Crystal record: As2CrO6 (P-31m)

This crystal was modelled from Sb2CrO6 (P-31m; itself made from MnSb2O6 by substitution) by replacing Sb by As.

How was it computed?
Structure relaxed by PBEsol in the program Quantum ESPRESSO. Relaxed separately: the machine-learned potential PET-OMat-S.

Computing times, on virtual CPUs of a shared server
Method | k-points | One run
PBEsol (Quantum ESPRESSO) | 7×7×7 | 2.3 min on 2 CPUs
PET-OMat-S | n/a | under 1 s on 1 CPU
One run is the wall time to compute the 9-atom cell from scratch, at fixed geometry with those k-points, plus any analysis of its bands, orbitals and charges, which differs between methods.

A machine-learned potential finds that this structure, once disturbed, distorts and gains at least 10 meV per atom. The density of states is a broadened average over interpolated bands, and can be 20% or more from the value at the Fermi level itself. PBEsol often misses the gap of magnetic compounds like this one. The spins were started parallel, and another order may lie lower.

Where are the atoms?
The crystal is trigonal (P-31m). Its primitive cell in extended XYZ format, in Å:
9
Lattice="4.897 0 0 -2.4485 4.2409 0 0 0 4.3227" pbc="T T T"
O 1.698 0 1.125
O -0.849 1.47 1.125
O 1.6 2.771 1.125
O -1.6 2.771 3.197
O 3.199 0 3.197
O 0.849 1.47 3.197
Cr 0 0 0
As 0 2.827 2.161
As 2.448 1.414 2.161

What does the calculation predict?
Method | Formation energy (eV/atom) | Spin moment per atom (μB) | Volume per atom (Å³) | Density of states within 0.4 eV of E_F (states/eV per atom)
PBEsol | −1.269 | 0.33 | 9.97 | 0.30
PET-OMat-S | n/a | n/a | 10.88 | n/a

It has no band gap in PBEsol, and the states at the Fermi level are mainly Cr d, O p and As s. In VASP, PBEsol converged to another spin state.

What is known of its stability?
At 0 K, PET-OMat-S finds it unstable against strain.